Relaxed structures: InAlO3

Biaxial strain was applied to InAlO3 in the (11-20) plane. Positive strain is tensile. The atoms and the rest of the lattice relaxed, so that the only stress is the imposed one.

InAlO3 (R32), -0.75% biaxial strain in the (11-20) plane, relaxed in PBE (VASP):
{"group": "C2", "cell": {"a": 9.008, "b": 5.272, "c": 5.454, "beta": 123.41}, "sites": [["Al", "4c", 0.1026, 0.0001, 0.3097], ["In", "4c", 0.1073, 0.5011, 0.8239], ["O", "2a", 0, 0.2685, 0], ["O", "2b", 0, 0.1608, 0.5], ["O", "4c", 0.1351, 0.8652, 0.9998], ["O", "4c", 0.1692, 0.6691, 0.4993]]}

InAlO3 (R32), -1.5% biaxial strain in the (11-20) plane, relaxed in PBE (VASP):
{"group": "C2", "cell": {"a": 8.94, "b": 5.304, "c": 5.413, "beta": 123.41}, "sites": [["Al", "4c", 0.1023, 0.0001, 0.3103], ["In", "4c", 0.107, 0.5021, 0.8253], ["O", "2a", 0, 0.2672, 0], ["O", "2b", 0, 0.1604, 0.5], ["O", "4c", 0.1353, 0.8652, 0.9997], ["O", "4c", 0.169, 0.6687, 0.4986]]}

InAlO3 (R32), -2.25% biaxial strain in the (11-20) plane, relaxed in PBE (VASP):
{"group": "C2", "cell": {"a": 8.872, "b": 5.337, "c": 5.372, "beta": 123.41}, "sites": [["Al", "4c", 0.102, 0.0002, 0.3109], ["In", "4c", 0.1068, 0.5032, 0.8267], ["O", "2a", 0, 0.2659, 0], ["O", "2b", 0, 0.1601, 0.5], ["O", "4c", 0.1355, 0.8652, 0.9995], ["O", "4c", 0.1688, 0.6684, 0.4979]]}

InAlO3 (R32), -2.25% biaxial strain in the (11-20) plane, other dimensions held, relaxed in PBE (VASP):
{"group": "C2", "cell": {"a": 8.872, "b": 5.24, "c": 5.372, "beta": 123.41}, "sites": [["Al", "4c", 0.1026, 0, 0.3106], ["In", "4c", 0.1071, 0.5017, 0.825], ["O", "2a", 0, 0.2671, 0], ["O", "2b", 0, 0.1606, 0.5], ["O", "4c", 0.1352, 0.8651, 0.9997], ["O", "4c", 0.1694, 0.6694, 0.4989]]}
